Relaxed structures: Ti5Pt5Ge2Si3

In Ti5Pt5Ge2Si3, one Ti atom in 10 (site 1 of 3) was replaced by V, Nb or Hf. All runs used one cell of 30 atoms, in which the atoms and the lattice relaxed.

Ti5Pt5Ge2Si3 (Imm2), relaxed in r2SCAN:
{"group": "Imm2", "cell": {"a": 4.169, "b": 20.853, "c": 5.902}, "sites": [["Ge", "4d", 0, 0.3997, 0], ["Pt", "2b", 0, 0.5, 0.7434], ["Pt", "4d", 0, 0.0999, 0.7585], ["Pt", "4d", 0, 0.2978, 0.7451], ["Si", "2a", 0, 0, 0.0009], ["Si", "4d", 0, 0.2002, 0.9993], ["Ti", "2a", 0, 0, 0.5006], ["Ti", "4d", 0, 0.1998, 0.498], ["Ti", "4d", 0, 0.3996, 0.5017]]}

Ti5Pt5Ge2Si3 (Imm2), relaxed in PBEsol:
{"group": "Imm2", "cell": {"a": 4.15, "b": 20.757, "c": 5.875}, "sites": [["Ge", "4d", 0, 0.1004, 0], ["Pt", "2a", 0, 0, 0.7435], ["Pt", "4d", 0, 0.2022, 0.7451], ["Pt", "4d", 0, 0.4001, 0.7584], ["Si", "2b", 0, 0.5, 0.001], ["Si", "4d", 0, 0.2998, 0.9993], ["Ti", "2b", 0, 0.5, 0.5006], ["Ti", "4d", 0, 0.1004, 0.5017], ["Ti", "4d", 0, 0.3002, 0.498]]}

Ti5Pt5Ge2Si3 (Imm2), relaxed in r2SCAN+D3(BJ)-ATM:
{"group": "Imm2", "cell": {"a": 4.158, "b": 20.797, "c": 5.886}, "sites": [["Ge", "4d", 0, 0.3996, 0], ["Pt", "2b", 0, 0.5, 0.7435], ["Pt", "4d", 0, 0.0999, 0.7584], ["Pt", "4d", 0, 0.2978, 0.7451], ["Si", "2a", 0, 0, 0.0009], ["Si", "4d", 0, 0.2002, 0.9993], ["Ti", "2a", 0, 0, 0.5006], ["Ti", "4d", 0, 0.1998, 0.498], ["Ti", "4d", 0, 0.3996, 0.5017]]}

Ti5Pt5Ge2Si3 (Imm2), relaxed in r2SCAN0:
{"group": "Imm2", "cell": {"a": 4.143, "b": 20.72, "c": 5.866}, "sites": [["Ge", "4d", 0, 0.3996, 0], ["Pt", "2b", 0, 0.5, 0.7441], ["Pt", "4d", 0, 0.0999, 0.7577], ["Pt", "4d", 0, 0.298, 0.7455], ["Si", "2a", 0, 0, 0.0008], ["Si", "4d", 0, 0.2002, 0.9993], ["Ti", "2a", 0, 0, 0.5007], ["Ti", "4d", 0, 0.1999, 0.4983], ["Ti", "4d", 0, 0.3997, 0.5014]]}

V substituting for Ti (site 1 of 3) in Ti5Pt5Ge2Si3 (Imm2), 1 in 10, spin-polarized, relaxed in r2SCAN:
30
Lattice="4.1599 -0.0075 -5.9135 4.16 -0.0079 5.9136 -2.0607 -10.3984 -2.9564" pbc="T T T"
Ti 2.094 -6.251 -5.927
Si 4.16 -0.009 -5.907
Pt 2.095 -4.211 -4.467
Pt 2.091 -8.336 -4.387
Si 2.094 -6.243 -2.965
Ti 4.171 -4.156 -2.964
Ge 2.084 -2.091 -2.955
Ti 4.153 -0.014 -2.957
Ti 0.01 -8.319 -2.948
Ti 4.172 -8.321 -2.95
Ge 6.245 -2.099 -2.942
Pt 0.015 -6.194 -1.509
Pt 4.175 -6.201 -1.511
Pt 4.149 -2.084 -1.415
Ge 0.014 -8.322 -0.006
Ge 4.172 -8.321 -0.003
Ti 2.097 -6.242 -0.015
Si 0.018 -4.161 -0.003
Si 4.167 -4.169 -0.002
V 2.083 -2.092 0.011
Ti 6.244 -2.101 0.014
Si 4.15 -0.014 0.007
Pt 2.09 -4.191 1.445
Pt 2.078 -0.023 1.435
Pt 6.232 -0.011 1.437
Pt 2.092 -8.326 1.526
Si 2.094 -6.233 2.947
Ti 4.174 -4.161 2.942
Ti 4.157 -0.016 2.965
Pt 4.181 -2.087 4.5

V substituting for Ti (site 1 of 3) in Ti5Pt5Ge2Si3 (Imm2), 1 in 10, spin-polarized, relaxed in PBEsol:
30
Lattice="4.145 0.0003 -5.8682 4.1448 -0.0002 5.8681 -2.0725 -10.3642 -2.9336" pbc="T T T"
Ti 2.073 -6.225 -5.882
Si 4.146 -0.002 -5.863
Pt 2.072 -8.299 -4.355
Pt 2.072 -4.188 -4.428
Ti 0 -8.29 -2.925
Ti 4.145 -8.281 -2.925
Si 2.072 -6.218 -2.941
Ti 4.143 -4.135 -2.946
Ge 2.072 -2.08 -2.929
Ge 6.217 -2.08 -2.915
Ti 4.143 -0.006 -2.931
Pt 0 -6.176 -1.498
Pt 4.144 -6.169 -1.499
Pt 4.123 -2.07 -1.4
Ge 0 -8.296 -0.009
Ge 4.145 -8.279 -0.004
Ti 2.072 -6.216 -0.013
Si 0.003 -4.147 -0.003
Si 4.142 -4.146 -0.002
V 2.073 -2.081 0.01
Ti 6.217 -2.082 0.011
Si 4.144 -0.003 0.006
Pt 2.073 -4.161 1.426
Pt 2.073 -0.031 1.415
Pt 6.217 -0.002 1.431
Pt 2.073 -8.292 1.514
Si 2.072 -6.203 2.922
Ti 4.146 -4.137 2.924
Ti 4.146 -0.004 2.939
Pt 4.167 -2.07 4.468

V substituting for Ti (site 1 of 3) in Ti5Pt5Ge2Si3 (Imm2), 1 in 10, spin-polarized, relaxed in r2SCAN+D3(BJ)-ATM:
30
Lattice="4.1484 -0.0075 -5.897 4.1486 -0.008 5.8971 -2.0549 -10.3698 -2.9482" pbc="T T T"
Ti 2.089 -6.234 -5.911
Si 4.148 -0.009 -5.89
Pt 2.09 -4.199 -4.454
Pt 2.085 -8.313 -4.376
Si 2.088 -6.226 -2.957
Ti 4.159 -4.143 -2.956
Ti 0.01 -8.296 -2.94
Ti 4.161 -8.298 -2.941
Ge 2.079 -2.086 -2.947
Ge 6.228 -2.093 -2.934
Ti 4.141 -0.014 -2.948
Pt 0.015 -6.177 -1.505
Pt 4.164 -6.184 -1.507
Pt 4.137 -2.078 -1.411
Ge 0.014 -8.299 -0.006
Ge 4.16 -8.298 -0.004
Ti 2.091 -6.226 -0.014
Si 4.156 -4.158 -0.002
Si 0.018 -4.149 -0.003
V 2.077 -2.087 0.011
Ti 6.227 -2.095 0.014
Si 4.139 -0.014 0.007
Pt 2.084 -4.18 1.44
Pt 2.072 -0.023 1.431
Pt 6.215 -0.011 1.434
Pt 2.086 -8.303 1.522
Si 2.088 -6.216 2.938
Ti 4.163 -4.149 2.934
Ti 4.145 -0.016 2.957
Pt 4.17 -2.082 4.487

V substituting for Ti (site 1 of 3) in Ti5Pt5Ge2Si3 (Imm2), 1 in 10, spin-polarized, relaxed in r2SCAN0:
30
Lattice="4.135 -0.0043 -5.8801 4.135 -0.0039 5.8801 -2.0572 -10.3365 -2.9404" pbc="T T T"
Si 2.077 -10.34 -8.814
Ti 2.075 -6.209 -5.894
Pt 2.074 -8.28 -4.368
Pt 2.076 -4.181 -4.439
Ti 0.006 -8.268 -2.936
Ti 4.142 -8.267 -2.936
Si 2.075 -6.203 -2.949
Ti 4.139 -4.128 -2.947
Ge 2.069 -2.077 -2.942
Ge 6.205 -2.081 -2.922
Ti 4.131 -0.011 -2.938
Pt 4.141 -10.341 -1.508
Pt 0.008 -6.162 -1.5
Pt 4.143 -6.164 -1.501
Pt 4.125 -2.068 -1.411
Ge 0.008 -8.269 -0.007
Ge 4.141 -8.266 -0.004
Ti 2.076 -6.202 -0.016
Si 0.008 -4.139 -0.003
Si 4.141 -4.143 -0.002
V 2.069 -2.077 0.009
Ti 6.204 -2.081 0.016
Si 4.13 -0.006 0.007
Pt 2.072 -4.164 1.441
Pt 2.067 -0.016 1.434
Pt 2.074 -8.273 1.512
Si 2.074 -6.195 2.929
Ti 4.143 -4.133 2.928
Ti 4.136 -0.013 2.949
Pt 4.15 -2.071 4.469

V substituting for Ti (site 1 of 3) in Ti5Pt5Ge2Si3 (Imm2), 1 in 10, spin-polarized, relaxed in HSE06:
30
Lattice="4.1456 -0.0025 -5.9044 4.1456 -0.0025 5.9044 -2.0665 -10.3633 -2.9522" pbc="T T T"
Ti 2.077 -6.223 -5.919
Si 4.147 -0.003 -5.898
Pt 2.078 -4.191 -4.459
Pt 2.077 -8.3 -4.385
Si 2.077 -6.217 -2.961
Ti 4.148 -4.137 -2.961
Ge 2.074 -2.081 -2.955
Ti 0.003 -8.29 -2.947
Ti 4.15 -8.285 -2.947
Ge 6.22 -2.084 -2.932
Ti 4.143 -0.011 -2.949
Pt 4.149 -10.365 -1.516
Pt 0.005 -6.176 -1.506
Pt 4.15 -6.175 -1.507
Pt 4.132 -2.073 -1.414
Ge 0.005 -8.291 -0.007
Ge 4.149 -8.285 -0.004
Ti 2.078 -6.215 -0.015
Si 0.007 -4.148 -0.002
Si 4.147 -4.15 -0.002
V 2.074 -2.082 0.01
Ti 6.22 -2.084 0.016
Si 4.14 -0.005 0.007
Pt 2.076 -4.173 1.445
Pt 2.072 -0.018 1.437
Pt 2.077 -8.294 1.52
Si 2.077 -6.209 2.942
Ti 4.151 -4.141 2.941
Ti 4.146 -0.011 2.959
Pt 4.163 -2.074 4.49

Nb substituting for Ti (site 1 of 3) in Ti5Pt5Ge2Si3 (Imm2), 1 in 10, relaxed in r2SCAN:
30
Lattice="4.1788 0.0002 -5.9092 4.1794 -0.0003 5.9096 -2.0897 -10.4478 -2.9544" pbc="T T T"
Ti 2.089 -10.437 -5.906
Ge 4.178 -8.344 -5.901
Ti 2.088 -6.277 -5.919
Si 4.164 -4.202 -5.913
Pt 2.089 -4.223 -4.461
Pt 2.087 -8.36 -4.379
Si 2.104 -10.43 -2.95
Si 2.09 -6.265 -2.956
Si 6.268 -6.27 -2.951
Ti 4.179 -4.187 -2.968
Ge 2.09 -2.097 -2.977
Si 6.254 -10.43 -2.95
Ti 0.001 -8.34 -2.942
Ti 4.178 -8.344 -2.943
Ge 6.269 -2.096 -2.944
Pt 0 -10.432 -1.508
Pt 0.003 -6.224 -1.503
Pt 4.176 -6.224 -1.503
Pt 4.189 -2.089 -1.439
Ti 2.09 -10.438 0.004
Ge 4.18 -8.35 0.002
Ti 2.09 -6.282 -0.009
Si 4.194 -4.203 -0.003
Nb 2.089 -2.099 0.008
Ti 6.268 -2.098 0.005
Pt 6.269 0 1.438
Pt 2.093 -8.362 1.531
Pt 2.09 -4.236 1.455
Ti 4.179 -4.187 2.942
Pt 4.169 -2.089 4.47

Nb substituting for Ti (site 1 of 3) in Ti5Pt5Ge2Si3 (Imm2), 1 in 10, relaxed in PBEsol:
30
Lattice="4.159 0.0002 -5.8837 4.1599 -0.0001 5.8844 -2.0801 -10.3965 -2.9419" pbc="T T T"
Ti 2.078 -10.386 -5.881
Ge 4.159 -8.302 -5.876
Ti 2.078 -6.247 -5.895
Si 4.145 -4.18 -5.887
Pt 2.077 -8.32 -4.361
Pt 2.079 -4.201 -4.441
Ti 4.159 -4.165 -2.955
Ge 2.08 -2.087 -2.963
Si 2.094 -10.379 -2.937
Si 6.225 -10.38 -2.936
Ti 0 -8.298 -2.93
Ti 4.158 -8.303 -2.931
Si 2.08 -6.234 -2.943
Si 6.239 -6.239 -2.938
Ge 6.239 -2.086 -2.932
Pt 0 -10.382 -1.501
Pt 0.003 -6.193 -1.496
Pt 4.157 -6.194 -1.497
Pt 4.169 -2.078 -1.434
Ti 2.08 -10.387 0.003
Ge 4.16 -8.309 0.002
Ti 2.08 -6.252 -0.01
Si 4.174 -4.181 -0.003
Nb 2.079 -2.089 0.008
Ti 6.239 -2.087 0.005
Pt 2.08 -4.214 1.449
Pt 6.239 -0.001 1.433
Pt 2.083 -8.321 1.523
Ti 4.159 -4.165 2.929
Pt 4.15 -2.077 4.45

Nb substituting for Ti (site 1 of 3) in Ti5Pt5Ge2Si3 (Imm2), 1 in 10, relaxed in r2SCAN+D3(BJ)-ATM:
30
Lattice="4.1671 0.0002 -5.8937 4.1678 -0.0003 5.8942 -2.0838 -10.4188 -2.9467" pbc="T T T"
Ti 2.083 -10.408 -5.891
Ge 4.167 -8.321 -5.885
Ti 2.082 -6.261 -5.904
Si 4.152 -4.19 -5.897
Pt 2.081 -8.337 -4.367
Pt 2.084 -4.211 -4.449
Ti 4.167 -4.175 -2.96
Ge 2.084 -2.091 -2.969
Si 2.099 -10.401 -2.942
Si 6.237 -10.401 -2.942
Ti 0.001 -8.316 -2.934
Ti 4.166 -8.321 -2.935
Si 6.251 -6.252 -2.943
Si 2.084 -6.247 -2.948
Ge 6.251 -2.09 -2.937
Pt 0 -10.402 -1.503
Pt 0.003 -6.207 -1.499
Pt 4.164 -6.207 -1.499
Pt 4.178 -2.083 -1.436
Ti 2.084 -10.409 0.004
Ge 4.169 -8.327 0.002
Ti 2.084 -6.266 -0.009
Si 4.183 -4.191 -0.003
Nb 2.083 -2.094 0.008
Ti 6.251 -2.092 0.005
Pt 6.251 0 1.435
Pt 2.087 -8.339 1.527
Pt 2.084 -4.225 1.452
Ti 4.167 -4.174 2.934
Pt 4.157 -2.083 4.458

Hf substituting for Ti (site 1 of 3) in Ti5Pt5Ge2Si3 (Imm2), 1 in 10, relaxed in r2SCAN:
30
Lattice="4.1849 0.0001 -5.9253 4.1847 -0.0002 5.9252 -2.0924 -10.4615 -2.9623" pbc="T T T"
Ti 2.095 -10.449 -5.922
Ge 4.185 -8.337 -5.902
Ti 2.091 -6.284 -5.933
Si 4.168 -4.206 -5.931
Pt 2.092 -4.234 -4.474
Pt 2.091 -8.365 -4.387
Si 2.107 -10.443 -2.959
Si 6.263 -10.445 -2.958
Si 2.092 -6.27 -2.961
Ti 4.188 -4.194 -2.975
Ge 2.093 -2.099 -2.988
Ti 4.184 -8.358 -2.949
Ti 0.001 -8.347 -2.95
Si 6.277 -6.295 -2.947
Pt 4.185 -10.457 -1.522
Pt 0 -10.401 -1.492
Pt 0.001 -6.23 -1.505
Pt 4.184 -6.239 -1.505
Pt 4.23 -2.089 -1.47
Ti 2.09 -10.452 0.001
Ge 4.185 -8.365 0.007
Ti 2.094 -6.295 -0.009
Si 4.202 -4.208 -0.007
Hf 2.092 -2.103 0.008
Ti 6.277 -2.1 0.005
Pt 2.094 -8.374 1.538
Pt 2.092 -4.288 1.478
Ti 4.182 -4.191 2.948
Ge 2.092 -2.099 2.945
Pt 4.139 -2.089 4.456

Hf substituting for Ti (site 1 of 3) in Ti5Pt5Ge2Si3 (Imm2), 1 in 10, relaxed in PBEsol:
30
Lattice="4.1657 0.0001 -5.8985 4.1656 -0.0001 5.8985 -2.0828 -10.4129 -2.949" pbc="T T T"
Ti 2.084 -10.4 -5.896
Ge 4.165 -8.297 -5.876
Ti 2.082 -6.256 -5.907
Si 4.148 -4.187 -5.904
Pt 2.083 -4.215 -4.453
Pt 2.081 -8.326 -4.368
Ti 4.168 -4.173 -2.962
Ge 2.083 -2.09 -2.975
Si 2.098 -10.394 -2.946
Si 6.234 -10.397 -2.944
Ti 0.001 -8.308 -2.937
Ti 4.165 -8.319 -2.936
Si 6.248 -6.266 -2.933
Si 2.083 -6.241 -2.947
Pt 0 -10.353 -1.485
Pt 4.166 -10.408 -1.514
Pt 0.001 -6.202 -1.499
Pt 4.164 -6.21 -1.499
Pt 4.211 -2.079 -1.463
Ti 2.082 -10.403 0.001
Ge 4.166 -8.326 0.006
Ti 2.084 -6.267 -0.011
Si 4.183 -4.189 -0.007
Hf 2.083 -2.093 0.009
Ti 6.248 -2.09 0.007
Pt 2.085 -8.335 1.53
Pt 2.083 -4.268 1.471
Ti 4.164 -4.17 2.935
Ge 2.082 -2.09 2.931
Pt 4.121 -2.079 4.436

Hf substituting for Ti (site 1 of 3) in Ti5Pt5Ge2Si3 (Imm2), 1 in 10, relaxed in r2SCAN+D3(BJ)-ATM:
30
Lattice="4.1736 0.0002 -5.9093 4.1734 -0.0002 5.9092 -2.0867 -10.4331 -2.9543" pbc="T T T"
Ti 2.089 -10.42 -5.906
Ge 4.173 -8.314 -5.886
Ti 2.086 -6.268 -5.917
Si 4.156 -4.195 -5.915
Pt 2.087 -4.223 -4.462
Pt 2.085 -8.342 -4.376
Si 2.101 -10.415 -2.951
Si 2.087 -6.253 -2.953
Ti 4.176 -4.182 -2.968
Ge 2.087 -2.094 -2.98
Si 6.246 -10.417 -2.95
Ti 0.001 -8.324 -2.942
Ti 4.173 -8.335 -2.941
Si 6.26 -6.278 -2.939
Pt 0 -10.372 -1.487
Pt 4.173 -10.429 -1.518
Pt 0.001 -6.214 -1.501
Pt 4.172 -6.223 -1.501
Pt 4.219 -2.083 -1.466
Ti 2.085 -10.423 0.001
Ge 4.174 -8.342 0.007
Ti 2.088 -6.278 -0.01
Si 4.191 -4.197 -0.007
Hf 2.087 -2.097 0.008
Ti 6.26 -2.094 0.006
Pt 2.088 -8.352 1.533
Pt 2.087 -4.277 1.475
Ti 4.171 -4.179 2.94
Ge 2.086 -2.093 2.936
Pt 4.127 -2.084 4.443

Hf substituting for Ti (site 1 of 3) in Ti5Pt5Ge2Si3 (Imm2), 1 in 10, relaxed in r2SCAN0:
30
Lattice="4.1596 -0.0001 -5.8902 4.1595 0 5.8901 -2.0797 -10.3968 -2.9451" pbc="T T T"
Ti 2.083 -10.384 -5.888
Ge 4.16 -8.284 -5.867
Ti 2.079 -6.244 -5.896
Si 4.142 -4.18 -5.896
Pt 2.078 -8.312 -4.366
Pt 2.08 -4.205 -4.446
Ti 4.163 -4.171 -2.957
Ge 2.08 -2.087 -2.972
Si 2.094 -10.377 -2.943
Si 6.225 -10.38 -2.941
Ti 0.001 -8.296 -2.932
Ti 4.159 -8.307 -2.933
Si 6.24 -6.257 -2.929
Si 2.08 -6.231 -2.942
Pt 4.16 -10.392 -1.51
Pt 0 -10.333 -1.478
Pt 0.001 -6.196 -1.493
Pt 4.159 -6.205 -1.493
Pt 4.208 -2.077 -1.468
Ti 2.076 -10.387 0.001
Ge 4.16 -8.314 0.008
Ti 2.081 -6.254 -0.006
Si 4.177 -4.182 -0.008
Hf 2.08 -2.089 0.005
Ti 6.239 -2.085 0.001
Pt 2.081 -8.322 1.525
Pt 2.08 -4.261 1.474
Ti 4.156 -4.167 2.932
Ge 2.079 -2.086 2.925
Pt 4.111 -2.076 4.422

Hf substituting for Ti (site 1 of 3) in Ti5Pt5Ge2Si3 (Imm2), 1 in 10, relaxed in HSE06:
30
Lattice="4.1731 -0.0001 -5.9095 4.173 0 5.9094 -2.0865 -10.4304 -2.9548" pbc="T T T"
Ti 2.09 -10.418 -5.907
Ge 4.173 -8.31 -5.885
Ti 2.085 -6.263 -5.916
Si 4.156 -4.194 -5.915
Pt 2.087 -4.219 -4.46
Pt 2.085 -8.339 -4.379
Si 2.101 -10.411 -2.953
Si 6.245 -10.414 -2.951
Si 2.086 -6.252 -2.952
Ti 4.176 -4.185 -2.967
Ge 2.087 -2.094 -2.981
Ti 0.001 -8.323 -2.942
Ti 4.172 -8.334 -2.942
Si 6.26 -6.278 -2.937
Pt 0 -10.366 -1.483
Pt 4.173 -10.426 -1.516
Pt 0.001 -6.215 -1.498
Pt 4.172 -6.224 -1.499
Pt 4.222 -2.084 -1.472
Ti 2.083 -10.42 0.001
Ge 4.173 -8.34 0.008
Ti 2.088 -6.274 -0.008
Si 4.19 -4.196 -0.007
Hf 2.086 -2.096 0.006
Ti 6.26 -2.093 0.002
Pt 2.088 -8.349 1.531
Pt 2.086 -4.276 1.479
Ti 4.17 -4.182 2.941
Ge 2.086 -2.093 2.934
Pt 4.124 -2.083 4.437
